Computed properties of NbCrN2 (Pmm2)

NbCrN2 was built from NbWN2 (Pmm2; itself made from WN by substitution) by replacing W by Cr.

Structure relaxed by PBEsol in the program VASP. Relaxed separately: the machine-learned potential MACE-MPA-0.

Computing times, on virtual CPUs of a shared server
Method | k-points | One run
PBEsol (VASP) | 13×13×8 | 2.6 min on 1 CPU
r2SCAN (VASP) | 13×13×8 | 5.7 min on 2 CPUs
MACE-MPA-0 | n/a | under 1 s on 1 CPU
One run is the wall time to compute the 4-atom cell from scratch, at fixed geometry with those k-points, plus any analysis of its bands, orbitals and charges, which differs between methods.

The density of states is a broadened average over interpolated bands, and can be 20% or more from the value at the Fermi level itself. The properties listed below are for a state with no moment on Cr. The Fermi velocity is from interpolated bands, which at times puts it 10 to 20% too low.

Orthorhombic, Pmm2 (No. 25), with a = 2.735 Å, b = 2.808 Å, c = 4.836 Å
N 1b (0, 1/2, 0.179), 1a (0, 0, 0.654)
Nb 1c (1/2, 0, 0.998)
Cr 1d (1/2, 1/2, 0.502)

At 0 K, MACE-MPA-0 finds no imaginary vibration in a supercell of 32 atoms.

Property | PBEsol | MACE-MPA-0
Formation energy (eV/atom) | −0.959 | −0.640
Volume per atom (Å³) | 9.28 | 9.68
Bulk modulus (GPa) | n/a | 302
Density of states at E_F (states/eV per atom) | 0.45 | n/a
Mean Fermi velocity (10⁵ m/s) | 2.7 | n/a

It has no band gap in PBEsol, and the states at the Fermi level are mainly Cr d.